Crystal record: Nb5Mn4Ni (P4/mmm)

Nb5Mn4Ni was derived from Nb5Mn4Ru (P4/mmm) by replacing Ru by Ni.

Method
We optimised the atoms and lattice with plane-wave r2SCAN in VASP, keeping the symmetry. For comparison we relaxed it with PBEsol (VASP) and the machine-learned potential PET-OMat-S.

Computing times, on virtual CPUs of a shared Intel Xeon server
Method | k-points | One run
r2SCAN (VASP) | 11×11×2 | 3.5 min on 8 CPUs
PBEsol (VASP) | 11×11×2 | 2.2 min on 4 CPUs
PET-OMat-S | n/a | under 1 s on 1 CPU
One run is the wall time to compute the 10-atom cell from scratch, at fixed geometry with those k-points, plus any analysis of its bands, orbitals and charges, which differs between methods.

The properties listed below are for a state with no moment on Mn or Ni. The formation energy's elemental references include antiferromagnetic fcc Mn. Optical values are for the mean permittivity over polarisations, from direct transitions, broadened by 0.1 eV or more, and lack excitons, local fields and phonons. They have a k-mesh of their own (16×16×4), which can leave them a few per cent off. Free electrons have Gaussian fillings of 0.2 eV here, and an assumed damping of 0.1 eV. In tests on known metals, the reflectance of orange or red light was typically 5 points off, but up to 30 in coloured ones such as copper and gold. In tests on known crystals, the index and extinction at 193 nm were typically 0.1 off, and at times 0.6.

Structure
{"space_group": "P4/mmm (No. 123)", "abc_angstrom": [3.056, 3.056, 15.244], "angles": [90, 90, 90], "sites": [["Mn", "2h", 0.5, 0.5, 0.0996], ["Mn", "2h", 0.5, 0.5, 0.3002], ["Nb", "1a", 0, 0, 0], ["Nb", "2g", 0, 0, 0.2], ["Nb", "2g", 0, 0, 0.3981], ["Ni", "1d", 0.5, 0.5, 0.5]]}

Properties
Property | Method and value
Formation energy (eV/atom) | r2SCAN gives 0.016, PBEsol gives −0.127, PET-OMat-S gives −0.103
Volume per atom (Å³) | r2SCAN gives 14.24, PBEsol gives 13.90, PET-OMat-S gives 14.53
Reflectance at 589 nm (%) | r2SCAN gives 60.4, PBEsol gives 65.7
Refractive index at 589 nm | r2SCAN gives 4.90, PBEsol gives 4.62
Extinction coefficient at 193 nm | r2SCAN gives 2.85, PBEsol gives 2.81
Bulk modulus (GPa) | PET-OMat-S gives 198

It has no band gap in r2SCAN, and the states at the Fermi level are mainly Nb d, Mn d and Ni d.

Stability
At 0 K, PET-OMat-S finds it unstable, with imaginary vibration in a supercell of 40 atoms (down to 85i cm⁻¹).